Relaxed structures: Mg2ScGe

In Mg2ScGe, every Mg atom was replaced by Ag or Cd. Each began in the structure of Mg2ScGe, and the atoms and the lattice relaxed within its symmetry.

Mg2ScGe (P4/mmm), relaxed in rVV10 (Quantum ESPRESSO):
{"group": "P4/mmm", "cell": {"a": 4.188, "c": 4.497}, "sites": [["Ge", "1c", 0.5, 0.5, 0], ["Mg", "2e", 0, 0.5, 0.5], ["Sc", "1a", 0, 0, 0]]}

Mg2ScGe (P4/mmm), relaxed in MS0 (VASP):
{"group": "P4/mmm", "cell": {"a": 4.174, "c": 4.491}, "sites": [["Ge", "1c", 0.5, 0.5, 0], ["Mg", "2e", 0, 0.5, 0.5], ["Sc", "1a", 0, 0, 0]]}

Mg2ScGe (P4/mmm), relaxed in HSE06 (our DFT code):
{"group": "P4/mmm", "cell": {"a": 4.163, "c": 4.483}, "sites": [["Ge", "1c", 0.5, 0.5, 0], ["Mg", "2e", 0, 0.5, 0.5], ["Sc", "1a", 0, 0, 0]]}

Mg2ScGe (P4/mmm), relaxed in LDA (CP2K):
{"group": "P4/mmm", "cell": {"a": 4.109, "c": 4.413}, "sites": [["Ge", "1c", 0.5, 0.5, 0], ["Mg", "2e", 0, 0.5, 0.5], ["Sc", "1a", 0, 0, 0]]}

Ag2ScGe (P4/mmm), unstable to distortion according to a learned potential, relaxed in rVV10 (Quantum ESPRESSO):
{"group": "P4/mmm", "cell": {"a": 4.044, "c": 4.642}, "sites": [["Ag", "2e", 0, 0.5, 0.5], ["Ge", "1c", 0.5, 0.5, 0], ["Sc", "1a", 0, 0, 0]]}

Ag2ScGe (P4/mmm), unstable to distortion according to a learned potential, relaxed in r2SCAN (our DFT code):
{"group": "P4/mmm", "cell": {"a": 3.984, "c": 4.602}, "sites": [["Ag", "2e", 0, 0.5, 0.5], ["Ge", "1c", 0.5, 0.5, 0], ["Sc", "1a", 0, 0, 0]]}

Ag2ScGe (P4/mmm), unstable to distortion according to a learned potential, relaxed in MS0 (VASP):
{"group": "P4/mmm", "cell": {"a": 4.032, "c": 4.406}, "sites": [["Ag", "2e", 0, 0.5, 0.5], ["Ge", "1c", 0.5, 0.5, 0], ["Sc", "1a", 0, 0, 0]]}

Ag2ScGe (P4/mmm), unstable to distortion according to a learned potential, relaxed in HSE06 (our DFT code):
{"group": "P4/mmm", "cell": {"a": 3.988, "c": 4.667}, "sites": [["Ag", "2e", 0, 0.5, 0.5], ["Ge", "1c", 0.5, 0.5, 0], ["Sc", "1a", 0, 0, 0]]}

Ag2ScGe (P4/mmm), unstable to distortion according to a learned potential, relaxed in LDA (CP2K):
{"group": "P4/mmm", "cell": {"a": 3.951, "c": 4.386}, "sites": [["Ag", "2e", 0, 0.5, 0.5], ["Ge", "1c", 0.5, 0.5, 0], ["Sc", "1a", 0, 0, 0]]}

Cd2ScGe (P4/mmm), relaxed in rVV10 (Quantum ESPRESSO):
{"group": "P4/mmm", "cell": {"a": 4.17, "c": 4.752}, "sites": [["Cd", "2e", 0, 0.5, 0.5], ["Ge", "1c", 0.5, 0.5, 0], ["Sc", "1a", 0, 0, 0]]}

Cd2ScGe (P4/mmm), relaxed in r2SCAN (our DFT code):
{"group": "P4/mmm", "cell": {"a": 4.127, "c": 4.677}, "sites": [["Cd", "2e", 0, 0.5, 0.5], ["Ge", "1c", 0.5, 0.5, 0], ["Sc", "1a", 0, 0, 0]]}

Cd2ScGe (P4/mmm), relaxed in MS0 (VASP):
{"group": "P4/mmm", "cell": {"a": 4.155, "c": 4.581}, "sites": [["Cd", "2e", 0, 0.5, 0.5], ["Ge", "1c", 0.5, 0.5, 0], ["Sc", "1a", 0, 0, 0]]}

Cd2ScGe (P4/mmm), relaxed in HSE06 (our DFT code):
{"group": "P4/mmm", "cell": {"a": 4.122, "c": 4.757}, "sites": [["Cd", "2e", 0, 0.5, 0.5], ["Ge", "1c", 0.5, 0.5, 0], ["Sc", "1a", 0, 0, 0]]}

Cd2ScGe (P4/mmm), relaxed in LDA (CP2K):
{"group": "P4/mmm", "cell": {"a": 4.067, "c": 4.56}, "sites": [["Cd", "2e", 0, 0.5, 0.5], ["Ge", "1c", 0.5, 0.5, 0], ["Sc", "1a", 0, 0, 0]]}

Cd2ScGe (P4/mmm), held on the lattice of Mg2ScGe, relaxed in PBEsol (our DFT code):
{"group": "P4/mmm", "cell": {"a": 4.14, "c": 4.445}, "sites": [["Cd", "2e", 0, 0.5, 0.5], ["Ge", "1c", 0.5, 0.5, 0], ["Sc", "1a", 0, 0, 0]]}

Cd2ScGe (P4/mmm), held on the lattice of Mg2ScGe, relaxed in rVV10 (Quantum ESPRESSO):
{"group": "P4/mmm", "cell": {"a": 4.188, "c": 4.497}, "sites": [["Cd", "2e", 0, 0.5, 0.5], ["Ge", "1c", 0.5, 0.5, 0], ["Sc", "1a", 0, 0, 0]]}

Cd2ScGe (P4/mmm), held on the lattice of Mg2ScGe, relaxed in r2SCAN (our DFT code):
{"group": "P4/mmm", "cell": {"a": 4.169, "c": 4.456}, "sites": [["Cd", "2e", 0, 0.5, 0.5], ["Ge", "1c", 0.5, 0.5, 0], ["Sc", "1a", 0, 0, 0]]}

Cd2ScGe (P4/mmm), held on the lattice of Mg2ScGe, relaxed in MS0 (VASP):
{"group": "P4/mmm", "cell": {"a": 4.174, "c": 4.49}, "sites": [["Cd", "2e", 0, 0.5, 0.5], ["Ge", "1c", 0.5, 0.5, 0], ["Sc", "1a", 0, 0, 0]]}

Cd2ScGe (P4/mmm), held on the lattice of Mg2ScGe, relaxed in HSE06 (our DFT code):
{"group": "P4/mmm", "cell": {"a": 4.163, "c": 4.483}, "sites": [["Cd", "2e", 0, 0.5, 0.5], ["Ge", "1c", 0.5, 0.5, 0], ["Sc", "1a", 0, 0, 0]]}

Cd2ScGe (P4/mmm), held on the lattice of Mg2ScGe, relaxed in LDA (CP2K):
{"group": "P4/mmm", "cell": {"a": 4.109, "c": 4.413}, "sites": [["Cd", "2e", 0, 0.5, 0.5], ["Ge", "1c", 0.5, 0.5, 0], ["Sc", "1a", 0, 0, 0]]}
